Relaxed structures: InAlP2

The amount of Ge in InAlP2 was varied, by putting it in place of one P atom in cells of 32, 16 and 8 atoms. In each cell the atoms and the lattice relaxed.

Ge substituting for P in InAlP2 (P-4m2), 6.25% Ge, relaxed in PBE (GPAW):
{"group": "Fmm2", "cell": {"a": 16.158, "b": 16.233, "c": 11.53}, "sites": [["Al", "8c", 0, 0.124, 0.126], ["Al", "8c", 0, 0.1302, 0.6214], ["Al", "16e", 0.2495, 0.1249, 0.626], ["Ge", "4a", 0, 0, 0.7324], ["In", "8d", 0.1235, 0, 0.8779], ["In", "8d", 0.1251, 0, 0.3762], ["In", "16e", 0.1256, 0.2487, 0.8744], ["P", "4a", 0, 0, 0.2397], ["P", "8b", 0.25, 0.25, 0.2382], ["P", "8c", 0, 0.2479, 0.2395], ["P", "8d", 0.2495, 0, 0.7398], ["P", "16e", 0.1255, 0.1252, 0.0129], ["P", "16e", 0.1259, 0.1263, 0.5091]]}

Ge substituting for P in InAlP2 (P-4m2), 12.5% Ge, relaxed in PBE (GPAW):
16
Lattice="0 7.9914 0 -8.2016 0 0 -4.1008 3.9957 5.8226" pbc="T T T"
P -4.101 1.998 1.577
P -8.202 5.994 1.568
P -4.101 5.994 1.584
Ge -8.202 1.998 1.72
Al -6.151 5.994 2.887
Al -2.051 5.994 2.887
Al -6.064 9.989 2.935
Al -2.137 9.989 2.935
P -10.254 4.007 4.247
P -6.15 4.007 4.247
P -10.254 7.98 4.247
P -6.15 7.98 4.247
In -8.202 3.991 5.801
In -4.101 4.043 5.772
In -4.101 7.944 5.772
In -8.202 7.996 5.801

Ge substituting for P in InAlP2 (P-4m2), 25% Ge, relaxed in PBE (GPAW):
8
Lattice="-4.1654 3.861 0 4.1654 3.861 0 0 -3.861 -6.0277" pbc="T T T"
P 0 1.931 -4.358
Ge 0 -1.931 -4.268
Al -2.015 1.931 -3.015
Al 2.015 1.931 -3.015
P -2.083 3.861 -1.608
P 2.083 3.861 -1.608
In 0 0.005 -0.106
In 0 3.856 -0.106
